Relaxed structures: KAgInCl6

Films of KAgInCl6 with (100) faces were cut to different thicknesses. Each has the bulk's composition, and bare surfaces. Indices refer to the conventional cell of the ordered crystal (C2). The in-plane lattice was held at the bulk's, and all atoms relaxed.

KAgInCl6 (C2), relaxed in PBEsol:
{"group": "C2", "cell": {"a": 6.933, "b": 10.993, "c": 6.827, "beta": 94.23}, "sites": [["Ag", "2b", 0, 0.6779, 0.5], ["Cl", "4c", 0.1199, 0.5124, 0.7175], ["Cl", "4c", 0.1709, 0.1979, 0.7373], ["Cl", "4c", 0.1916, 0.8319, 0.6905], ["In", "2b", 0, 0.3336, 0.5], ["K", "2a", 0, 0.9999, 0]]}

The (100) surface of KAgInCl6 (C2), 3.5 Å film, relaxed in r2SCAN:
9
Lattice="6.8256 0 0 0 11.0772 0 0 0 15.6494" pbc="T T F"
Cl 5.081 8.02 6.522
Cl 2.406 11.012 6.583
Cl 1.808 3.347 7.625
Ag 3.668 1.886 7.825
K 0.255 5.945 7.825
In 3.668 9.398 7.825
Cl 5.528 3.347 8.024
Cl 2.255 8.02 9.128
Cl 4.93 11.012 9.066

The (100) surface of KAgInCl6 (C2), 3.5 Å film, relaxed in PBEsol:
9
Lattice="6.8267 0 0 0 10.9927 0 0 0 15.6494" pbc="T T F"
Cl 5.092 7.954 6.542
Cl 2.437 10.966 6.582
Cl 1.784 3.29 7.633
Ag 3.669 1.885 7.825
K 0.256 5.875 7.825
In 3.669 9.334 7.825
Cl 5.554 3.29 8.016
Cl 2.246 7.954 9.107
Cl 4.901 10.966 9.067

The (100) surface of KAgInCl6 (C2), 6.9 Å film, relaxed in r2SCAN:
18
Lattice="6.8256 0 0 0 11.0772 0 0 0 19.106" pbc="T T F"
Cl 6.204 3.207 6.57
Cl 4.849 7.516 7.192
Ag 4.538 1.908 7.631
Cl 5.851 10.87 7.671
Cl 2.618 0.4 8.018
Cl 3.081 3.906 8.343
In 3.906 9.348 8.364
K 0.126 5.473 8.503
Cl 1.73 8.28 8.836
Cl 5.862 2.742 10.27
K 0.641 11.012 10.603
In 3.686 3.809 10.742
Cl 4.511 9.444 10.763
Cl 4.975 5.939 11.088
Cl 1.741 5.331 11.435
Ag 3.054 7.447 11.475
Cl 2.743 1.978 11.914
Cl 1.388 8.745 12.536

The (100) surface of KAgInCl6 (C2), 6.9 Å film, relaxed in PBEsol:
18
Lattice="6.8267 0 0 0 10.9927 0 0 0 19.106" pbc="T T F"
Cl 6.174 3.196 6.621
Cl 4.89 7.476 7.152
Ag 4.536 1.891 7.675
Cl 5.863 10.816 7.708
Cl 2.641 0.391 8.017
Cl 3.071 3.841 8.344
In 3.934 9.266 8.364
K 0.098 5.437 8.513
Cl 1.761 8.207 8.815
Cl 5.832 2.711 10.291
K 0.669 10.933 10.593
In 3.659 3.769 10.742
Cl 4.522 9.337 10.762
Cl 4.952 5.887 11.089
Cl 1.73 5.32 11.398
Ag 3.058 7.387 11.431
Cl 2.703 1.98 11.954
Cl 1.419 8.692 12.485

The (100) surface of KAgInCl6 (C2), 10.4 Å film, relaxed in r2SCAN:
27
Lattice="6.8256 0 0 0 11.0772 0 0 0 22.5626" pbc="T T F"
Cl 4.688 7.729 6.422
Cl 5.124 3.556 6.552
Cl 5.041 0.126 6.733
Ag 3.872 1.979 7.775
K 0.041 5.748 7.873
In 3.86 9.331 7.986
Cl 2.336 0.227 8.543
Cl 2.635 3.71 8.958
Cl 2.074 7.958 8.952
Cl 5.349 9.136 9.908
Cl 5.421 2.019 10.224
Cl 5.523 5.496 10.65
In 3.924 3.654 11.281
Ag 3.924 7.411 11.281
K 0.511 11.016 11.281
Cl 2.324 5.496 11.913
Cl 2.427 2.019 12.339
Cl 2.498 9.136 12.654
Cl 5.212 3.71 13.605
Cl 5.774 7.958 13.611
Cl 5.511 0.227 14.019
In 3.988 9.331 14.577
K 0.981 5.748 14.69
Ag 3.975 1.979 14.788
Cl 2.807 0.126 15.83
Cl 2.723 3.556 16.011
Cl 3.16 7.729 16.141

The (100) surface of KAgInCl6 (C2), 10.4 Å film, relaxed in PBEsol:
27
Lattice="6.8267 0 0 0 10.9927 0 0 0 22.5626" pbc="T T F"
Cl 4.72 7.675 6.429
Cl 5.171 3.521 6.578
Cl 5.086 0.129 6.775
Ag 3.925 1.961 7.8
K 6.81 5.718 7.946
In 3.885 9.257 7.999
Cl 2.383 0.241 8.546
Cl 2.7 3.686 8.95
Cl 2.083 7.91 8.948
Cl 5.349 9.022 9.938
Cl 5.442 2.004 10.234
Cl 5.539 5.472 10.741
In 3.924 3.614 11.281
Ag 3.924 7.348 11.281
K 0.511 10.918 11.281
Cl 2.309 5.472 11.822
Cl 2.406 2.004 12.329
Cl 2.499 9.022 12.625
Cl 5.149 3.686 13.613
Cl 5.766 7.91 13.614
Cl 5.466 0.241 14.017
K 1.039 5.718 14.617
In 3.964 9.257 14.564
Ag 3.924 1.961 14.762
Cl 2.762 0.129 15.788
Cl 2.678 3.521 15.985
Cl 3.128 7.675 16.134

The (100) surface of KAgInCl6 (C2), 13.8 Å film, relaxed in r2SCAN:
36
Lattice="6.8256 0 0 0 11.0772 0 0 0 26.0192" pbc="T T F"
Cl 5.111 8.063 6.045
Cl 5.282 0.375 6.892
Cl 4.951 3.749 6.918
K 0.059 6.045 7.887
In 4.236 9.333 7.87
Ag 3.865 1.968 7.993
Cl 2.533 0.011 8.6
Cl 2.638 7.691 8.687
Cl 2.402 3.481 9.155
Cl 5.909 8.92 9.608
Cl 5.511 5.307 10.584
Cl 5.077 1.797 10.671
Ag 4.314 7.394 11.286
In 3.731 3.688 11.459
K 0.526 10.872 11.63
Cl 2.337 5.759 11.743
Cl 3.238 9.432 12.27
Cl 1.962 2.393 12.667
Cl 6.141 7.932 13.352
Cl 4.865 3.893 13.749
Cl 5.766 0.221 14.276
K 0.751 5.333 14.389
In 4.372 9.226 14.56
Ag 3.789 1.855 14.733
Cl 3.026 7.336 15.349
Cl 2.592 10.846 15.435
Cl 2.193 3.381 16.411
Cl 5.701 9.02 16.865
Cl 5.464 2.152 17.332
Cl 5.57 5.55 17.419
Ag 4.238 7.506 18.026
K 1.218 0.507 18.132
In 3.867 3.794 18.149
Cl 2.821 5.914 19.127
Cl 3.152 9.288 19.101
Cl 2.992 2.525 19.974

The (100) surface of KAgInCl6 (C2), 13.8 Å film, relaxed in PBEsol:
36
Lattice="6.8267 0 0 0 10.9927 0 0 0 26.0192" pbc="T T F"
Cl 4.804 7.931 6.112
Cl 5.218 0.283 6.888
Cl 5.144 3.625 6.855
K 6.697 6.086 7.865
In 4.037 9.273 7.926
Ag 3.942 1.968 7.97
Cl 2.479 0.155 8.611
Cl 2.355 7.775 8.806
Cl 2.605 3.581 9.096
Cl 5.722 8.83 9.652
Cl 5.183 1.772 10.584
Cl 5.604 5.306 10.65
Ag 4.333 7.317 11.344
In 3.829 3.626 11.414
Cl 2.424 5.688 11.742
K 0.482 10.727 11.68
Cl 3.169 9.275 12.312
Cl 2.046 2.324 12.579
Cl 6.058 7.821 13.44
Cl 4.935 3.779 13.707
Cl 5.68 0.192 14.277
K 0.796 5.23 14.339
In 4.275 9.123 14.605
Ag 3.771 1.821 14.676
Cl 2.921 7.268 15.435
Cl 2.501 10.802 15.37
Cl 2.382 3.334 16.367
Cl 5.5 9.078 16.923
Cl 5.749 2.279 17.213
Cl 5.625 5.652 17.408
Ag 4.162 7.464 18.049
In 4.067 3.777 18.093
K 1.407 0.589 18.154
Cl 2.887 5.78 19.132
Cl 2.96 9.121 19.165
Cl 3.3 2.434 19.907
